Relaxed structures: Mg2YGe2

In Mg2YGe2, one Y atom in 5 was replaced by La or Tb. All runs used one cell of 25 atoms, in which the atoms and the lattice relaxed.

Mg2YGe2 (I4/mmm), relaxed in GAM (VASP):
{"group": "I4/mmm", "cell": {"a": 4.183, "c": 12.356}, "sites": [["Ge", "4e", 0, 0, 0.3994], ["Mg", "4d", 0, 0.5, 0.25], ["Y", "2a", 0, 0, 0]]}

Mg2YGe2 (I4/mmm), relaxed in r2SCAN+SOC (our DFT code):
{"group": "I4/mmm", "cell": {"a": 4.219, "c": 11.756}, "sites": [["Ge", "4e", 0, 0, 0.3945], ["Mg", "4d", 0, 0.5, 0.25], ["Y", "2a", 0, 0, 0]]}

Mg2YGe2 (I4/mmm), relaxed in HISS (our DFT code):
{"group": "I4/mmm", "cell": {"a": 4.219, "c": 11.727}, "sites": [["Ge", "4e", 0, 0, 0.3946], ["Mg", "4d", 0, 0.5, 0.25], ["Y", "2a", 0, 0, 0]]}

Mg2YGe2 (I4/mmm), relaxed in HSE06 (our DFT code):
{"group": "I4/mmm", "cell": {"a": 4.223, "c": 11.789}, "sites": [["Ge", "4e", 0, 0, 0.3946], ["Mg", "4d", 0, 0.5, 0.25], ["Y", "2a", 0, 0, 0]]}

La substituting for Y in Mg2YGe2 (I4/mmm), 1 in 5, relaxed in r2SCAN (our DFT code):
{"group": "I4/m", "cell": {"a": 9.499, "c": 11.775}, "sites": [["Ge", "4e", 0, 0, 0.3932], ["Ge", "16i", 0.1021, 0.3036, 0.1059], ["La", "2a", 0, 0, 0], ["Mg", "4d", 0, 0.5, 0.25], ["Mg", "16i", 0.0995, 0.7996, 0.2491], ["Y", "8h", 0.0998, 0.2983, 0.5]]}

La substituting for Y in Mg2YGe2 (I4/mmm), 1 in 5, relaxed in PBEsol (our DFT code):
{"group": "I4/m", "cell": {"a": 9.405, "c": 11.793}, "sites": [["Ge", "4e", 0, 0, 0.3945], ["Ge", "16i", 0.1022, 0.3037, 0.1048], ["La", "2a", 0, 0, 0], ["Mg", "4d", 0, 0.5, 0.25], ["Mg", "16i", 0.0994, 0.7997, 0.2487], ["Y", "8h", 0.1001, 0.2983, 0.5]]}

La substituting for Y in Mg2YGe2 (I4/mmm), 1 in 5, relaxed in GAM (VASP):
{"group": "I4/m", "cell": {"a": 9.436, "c": 12.323}, "sites": [["Ge", "4e", 0, 0, 0.3982], ["Ge", "16i", 0.1021, 0.3051, 0.1012], ["La", "2a", 0, 0, 0], ["Mg", "4d", 0, 0.5, 0.25], ["Mg", "16i", 0.0996, 0.7998, 0.2482], ["Y", "8h", 0.1012, 0.2987, 0.5]]}

La substituting for Y in Mg2YGe2 (I4/mmm), 1 in 5, relaxed in r2SCAN+SOC (our DFT code):
{"group": "I4/m", "cell": {"a": 9.495, "c": 11.78}, "sites": [["Ge", "4e", 0, 0, 0.3933], ["Ge", "16i", 0.1021, 0.3036, 0.1059], ["La", "2a", 0, 0, 0], ["Mg", "4d", 0, 0.5, 0.25], ["Mg", "16i", 0.0995, 0.7996, 0.2491], ["Y", "8h", 0.0998, 0.2983, 0.5]]}

La substituting for Y in Mg2YGe2 (I4/mmm), 1 in 5, relaxed in HISS (our DFT code):
{"group": "I4/m", "cell": {"a": 9.494, "c": 11.744}, "sites": [["Ge", "4e", 0, 0, 0.3933], ["Ge", "16i", 0.1022, 0.3039, 0.1057], ["La", "2a", 0, 0, 0], ["Mg", "4d", 0, 0.5, 0.25], ["Mg", "16i", 0.0994, 0.7997, 0.2487], ["Y", "8h", 0.1002, 0.2981, 0.5]]}

La substituting for Y in Mg2YGe2 (I4/mmm), 1 in 5, relaxed in HSE06 (our DFT code):
{"group": "I4/m", "cell": {"a": 9.499, "c": 11.806}, "sites": [["Ge", "4e", 0, 0, 0.3934], ["Ge", "16i", 0.1022, 0.3038, 0.1057], ["La", "2a", 0, 0, 0], ["Mg", "4d", 0, 0.5, 0.25], ["Mg", "16i", 0.0994, 0.7998, 0.2487], ["Y", "8h", 0.1002, 0.2982, 0.5]]}
